Relaxed structures: BN

Shear strain was applied to BN between [001] and [010]. The strain is the decrease of the right angle between them, in hundredths of a radian. Only the atoms relaxed in the strained cells.

BN (Fmm2), relaxed in BEEF-vdW (VASP) (doubtful: it relaxed to a cell whose proportions differ from the given one's by over 8%):
{"group": "Fmm2", "cell": {"a": 2.513, "b": 7.286, "c": 4.351}, "sites": [["B", "4a", 0, 0, 0], ["N", "4a", 0, 0, 0.6666]]}

BN (Fmm2), +1.8% shear strain between [001] and [010], relaxed in r2SCAN+rVV10 (our DFT code) (doubtful):
{"group": "Cm", "cell": {"a": 4.327, "b": 2.502, "c": 3.908, "beta": 122.58}, "sites": [["B", "2a", 0, 0, 0], ["N", "2a", 0.1666, 0.5, 0]]}

BN (Fmm2), +1.8% shear strain between [001] and [010], relaxed in rVV10 (VASP):
{"group": "Cm", "cell": {"a": 4.355, "b": 2.518, "c": 3.938, "beta": 122.53}, "sites": [["B", "2a", 0, 0, 0.9999], ["N", "2a", 0.1666, 0.5, 0.0001]]}

BN (Fmm2), +1.8% shear strain between [001] and [010], relaxed in BEEF-vdW (VASP) (doubtful: it relaxed to a cell whose proportions differ from the given one's by over 8%):
{"group": "Cm", "cell": {"a": 4.351, "b": 2.513, "c": 4.209, "beta": 120.08}, "sites": [["B", "2a", 0.5, 0.5, 0], ["N", "2a", 0.1666, 0.5, 0]]}

BN (Fmm2), +1.8% shear strain between [001] and [010], relaxed in LDA (SIESTA):
{"group": "Cm", "cell": {"a": 4.333, "b": 2.507, "c": 3.783, "beta": 123.9}, "sites": [["B", "2a", 0.0001, 0, 0.9999], ["N", "2a", 0.1665, 0.5, 0.0001]]}

BN (Fmm2), +3.6% shear strain between [001] and [010], relaxed in r2SCAN+rVV10 (our DFT code) (doubtful):
{"group": "Cm", "cell": {"a": 4.327, "b": 2.502, "c": 3.875, "beta": 121.85}, "sites": [["B", "2a", 0, 0, 0.9999], ["N", "2a", 0.1666, 0.5, 0.0001]]}

BN (Fmm2), +3.6% shear strain between [001] and [010], relaxed in rVV10 (VASP):
{"group": "Cm", "cell": {"a": 4.355, "b": 2.518, "c": 3.905, "beta": 121.8}, "sites": [["B", "2a", 0, 0, 0.9999], ["N", "2a", 0.1666, 0.5, 0.0001]]}

BN (Fmm2), +3.6% shear strain between [001] and [010], relaxed in BEEF-vdW (VASP) (doubtful: it relaxed to a cell whose proportions differ from the given one's by over 8%):
{"group": "Cm", "cell": {"a": 4.351, "b": 2.513, "c": 4.176, "beta": 119.31}, "sites": [["B", "2a", 0.5, 0.5, 0], ["N", "2a", 0.1666, 0.5, 0]]}

BN (Fmm2), +3.6% shear strain between [001] and [010], relaxed in LDA (SIESTA):
{"group": "Cm", "cell": {"a": 4.333, "b": 2.507, "c": 3.751, "beta": 123.19}, "sites": [["B", "2a", 0, 0, 0.9998], ["N", "2a", 0.1666, 0.5, 0.0002]]}

BN (Fmm2), +5.4% shear strain between [001] and [010], relaxed in r2SCAN+rVV10 (our DFT code) (doubtful):
{"group": "Cm", "cell": {"a": 4.328, "b": 2.502, "c": 3.843, "beta": 121.12}, "sites": [["B", "2a", 0.5, 0.5, 0.9999], ["N", "2a", 0.1666, 0.5, 0.0001]]}

BN (Fmm2), +5.4% shear strain between [001] and [010], relaxed in rVV10 (VASP):
{"group": "Cm", "cell": {"a": 4.356, "b": 2.518, "c": 3.873, "beta": 121.07}, "sites": [["B", "2a", 0.5, 0.5, 0.9998], ["N", "2a", 0.1666, 0.5, 0.0002]]}

BN (Fmm2), +5.4% shear strain between [001] and [010], relaxed in BEEF-vdW (VASP) (doubtful: it relaxed to a cell whose proportions differ from the given one's by over 8%):
{"group": "Cm", "cell": {"a": 4.352, "b": 2.513, "c": 4.142, "beta": 118.54}, "sites": [["B", "2a", 0.5, 0.5, 0.9999], ["N", "2a", 0.1666, 0.5, 0.0001]]}

BN (Fmm2), +5.4% shear strain between [001] and [010], relaxed in vdW-DF3-opt2 (Quantum ESPRESSO):
{"group": "Cm", "cell": {"a": 4.346, "b": 2.513, "c": 3.822, "beta": 121.5}, "sites": [["B", "2a", 0.5, 0.5, 0.9998], ["N", "2a", 0.1666, 0.5, 0.0002]]}

BN (Fmm2), +5.4% shear strain between [001] and [010], relaxed in LDA (SIESTA):
{"group": "Cm", "cell": {"a": 4.334, "b": 2.507, "c": 3.719, "beta": 122.48}, "sites": [["B", "2a", 0.5, 0.5, 0.9997], ["N", "2a", 0.1666, 0.5, 0.0003]]}
